Relaxed structures: B3PAs2

In B3PAs2, one As atom in 10 was replaced by S, Ge or Se. All runs used one cell of 30 atoms, in which the atoms and the lattice relaxed.

B3PAs2 (Imm2), relaxed in r2SCAN (VASP):
{"group": "Imm2", "cell": {"a": 3.323, "b": 9.969, "c": 4.702}, "sites": [["As", "4d", 0, 0.1657, 0.0007], ["B", "2a", 0, 0, 0.7327], ["B", "4d", 0, 0.3395, 0.7588], ["P", "2b", 0, 0.5, 0.9982]]}

B3PAs2 (Imm2), relaxed in PBEsol (Quantum ESPRESSO):
{"group": "Imm2", "cell": {"a": 3.317, "b": 9.953, "c": 4.694}, "sites": [["As", "4d", 0, 0.1656, 0.0006], ["B", "2a", 0, 0, 0.732], ["B", "4d", 0, 0.3397, 0.7591], ["P", "2b", 0, 0.5, 0.9984]]}

S substituting for As in B3PAs2 (Imm2), 1 in 10, relaxed in r2SCAN (VASP):
30
Lattice="-4.9558 -4.984 -2.3422 4.9556 -4.9844 2.3438 -6.6012 -0.0009 4.6723" pbc="T T T"
P -4.973 -4.991 -2.317
As -3.283 -6.63 0
As -0.013 -6.626 0.014
As -3.324 -3.333 0.011
As -0.008 -3.333 -0.003
B -3.252 -8.37 1.147
B -3.302 -1.598 1.126
B 0.006 -1.61 1.134
B -0.046 -8.37 1.156
B -9.922 -4.978 1.247
B -6.604 -4.966 1.218
B -3.299 -4.984 1.251
B 0.009 -4.97 1.261
As -4.937 -8.318 2.344
S -1.649 -8.322 2.331
P -8.263 -4.972 2.327
P -4.954 -4.971 2.339
P -1.645 -4.991 2.337
As -4.956 -1.661 2.331
As -1.648 -1.652 2.328
P 1.675 -4.989 2.358
B -8.24 -6.575 3.446
B -1.648 -6.605 3.439
B -4.967 -6.584 3.457
B -8.274 -3.385 3.452
B -4.949 -3.386 3.463
B -1.633 -3.395 3.466
As -3.307 -6.645 4.658
As -3.289 -3.335 4.675
B -3.287 -4.992 5.92

S substituting for As in B3PAs2 (Imm2), 1 in 10, relaxed in PBEsol (Quantum ESPRESSO):
30
Lattice="-4.9455 -4.9739 -2.3372 4.9452 -4.9744 2.3387 -6.5868 -0.0009 4.6609" pbc="T T T"
P -4.964 -4.981 -2.309
As -3.273 -6.616 0.001
As -0.013 -6.612 0.018
As -3.32 -3.327 0.012
As -0.01 -3.327 -0.004
B -3.295 -1.593 1.123
B 0.007 -1.607 1.13
B -3.232 -8.355 1.151
B -0.058 -8.355 1.16
B -9.904 -4.967 1.247
B -6.591 -4.94 1.208
B -3.292 -4.974 1.252
B 0.011 -4.958 1.263
As -4.923 -8.302 2.338
S -1.646 -8.306 2.327
P -8.246 -4.96 2.317
P -4.945 -4.96 2.331
P -1.641 -4.984 2.33
As -4.948 -1.658 2.326
As -1.644 -1.648 2.324
P 1.674 -4.978 2.353
B -8.22 -6.557 3.433
B -4.96 -6.568 3.446
B -1.645 -6.608 3.418
B -8.261 -3.379 3.441
B -4.938 -3.381 3.455
B -1.627 -3.391 3.457
As -3.299 -6.632 4.643
As -3.279 -3.329 4.666
B -3.278 -4.984 5.907

Ge substituting for As in B3PAs2 (Imm2), 1 in 10, relaxed in r2SCAN (VASP):
30
Lattice="-4.979 -4.9808 -2.357 4.9789 -4.9805 2.3566 -6.6347 0.0001 4.7054" pbc="T T T"
P 0.002 -9.953 0.004
As -3.326 -6.638 0.002
As -3.324 -3.331 -0.008
As 0.002 -3.33 0.002
B -3.321 -8.364 1.125
B 0.01 -8.363 1.126
B -3.317 -1.598 1.131
B -0.001 -1.592 1.133
B -9.945 -4.983 1.252
B -6.634 -4.984 1.265
B -3.319 -4.982 1.256
B -0.001 -4.989 1.254
As -4.973 -8.311 2.345
As -4.982 -1.648 2.346
Ge -1.662 -8.311 2.354
P -8.288 -4.983 2.359
P -4.984 -4.984 2.357
P -1.661 -4.985 2.366
P 1.652 -4.975 2.364
As -1.659 -1.638 2.357
B -8.299 -6.583 3.49
B -4.966 -6.58 3.487
B -1.654 -6.573 3.493
B -8.287 -3.382 3.488
B -4.978 -3.381 3.482
B -1.66 -3.378 3.483
As -6.635 -6.641 4.703
As -3.309 -6.63 4.706
As -3.319 -3.33 4.703
B -3.319 -4.978 5.967

Ge substituting for As in B3PAs2 (Imm2), 1 in 10, relaxed in PBEsol (Quantum ESPRESSO):
30
Lattice="-4.97 -4.9718 -2.3533 4.9699 -4.9715 2.3528 -6.6223 0.0001 4.697" pbc="T T T"
P 0.002 -9.935 0.003
As -3.319 -6.625 0.003
As -3.318 -3.326 -0.008
As 0.002 -3.325 0.003
B -3.314 -8.351 1.122
B 0.008 -8.35 1.124
B -3.311 -1.594 1.127
B -0.001 -1.587 1.129
B -9.927 -4.973 1.253
B -6.622 -4.974 1.265
B -3.313 -4.973 1.257
B -0.001 -4.98 1.255
As -4.964 -8.297 2.341
As -4.972 -1.644 2.342
Ge -1.659 -8.297 2.35
P -8.273 -4.973 2.353
P -4.975 -4.975 2.351
P -1.657 -4.976 2.361
P 1.65 -4.967 2.358
As -1.656 -1.634 2.353
B -8.284 -6.569 3.482
B -4.957 -6.567 3.479
B -1.651 -6.561 3.484
B -8.272 -3.377 3.481
B -4.968 -3.376 3.474
B -1.657 -3.374 3.476
As -6.623 -6.628 4.695
As -3.303 -6.618 4.699
As -3.313 -3.325 4.695
B -3.313 -4.969 5.96

Se substituting for As in B3PAs2 (Imm2), 1 in 10, relaxed in r2SCAN (VASP):
30
Lattice="-4.9782 -5.0051 -2.3536 4.9779 -5.0054 2.3548 -6.6307 -0.0007 4.6942" pbc="T T T"
As -3.314 -6.654 -0.009
As -3.315 -3.348 0.004
P -0.005 -0.01 0.007
B -3.347 -8.405 1.101
B 0.031 -8.405 1.107
B -3.317 -1.603 1.128
B 0.001 -1.608 1.131
B -6.632 -5.058 1.278
B -9.952 -5.003 1.251
B -3.315 -5.006 1.255
B 0.002 -5 1.259
Se -1.657 -8.354 2.349
As -1.657 -1.667 2.339
As -4.979 -8.354 2.352
P -8.3 -5.005 2.357
P -4.967 -5.003 2.36
P -1.655 -4.998 2.351
P 1.664 -5.014 2.358
As -4.967 -1.66 2.35
B -8.287 -6.613 3.469
B -4.975 -6.612 3.476
B -1.655 -6.558 3.51
B -8.291 -3.402 3.473
B -4.974 -3.402 3.477
B -1.654 -3.404 3.481
As -6.635 -6.654 4.691
As -3.323 -6.663 4.7
As -6.632 -3.348 4.692
As -3.313 -3.349 4.694
B -3.31 -5.004 5.953

Se substituting for As in B3PAs2 (Imm2), 1 in 10, relaxed in PBEsol (Quantum ESPRESSO):
30
Lattice="-4.9681 -4.9959 -2.3489 4.9679 -4.9964 2.3503 -6.6168 -0.0008 4.6837" pbc="T T T"
As -3.306 -6.641 -0.008
As -0.005 -6.639 -0.001
As -3.31 -3.342 0.006
P -0.006 -0.01 0.008
B -3.332 -8.392 1.102
B 0.023 -8.392 1.108
B -3.31 -1.598 1.124
B 0.002 -1.605 1.127
B -9.933 -4.993 1.251
B -6.618 -5.04 1.272
B -3.308 -4.997 1.256
B 0.004 -4.989 1.26
As -4.968 -8.339 2.348
Se -1.654 -8.34 2.345
P -8.283 -4.995 2.349
P -1.651 -4.99 2.344
As -4.957 -1.657 2.346
As -1.653 -1.664 2.335
P -4.957 -4.993 2.354
P 1.663 -5.005 2.353
B -8.269 -6.598 3.459
B -4.967 -6.598 3.466
B -1.651 -6.555 3.494
B -8.276 -3.397 3.462
B -4.963 -3.397 3.468
B -1.649 -3.4 3.472
As -3.317 -6.652 4.689
As -6.618 -3.343 4.682
As -3.305 -3.344 4.685
B -3.301 -4.996 5.943
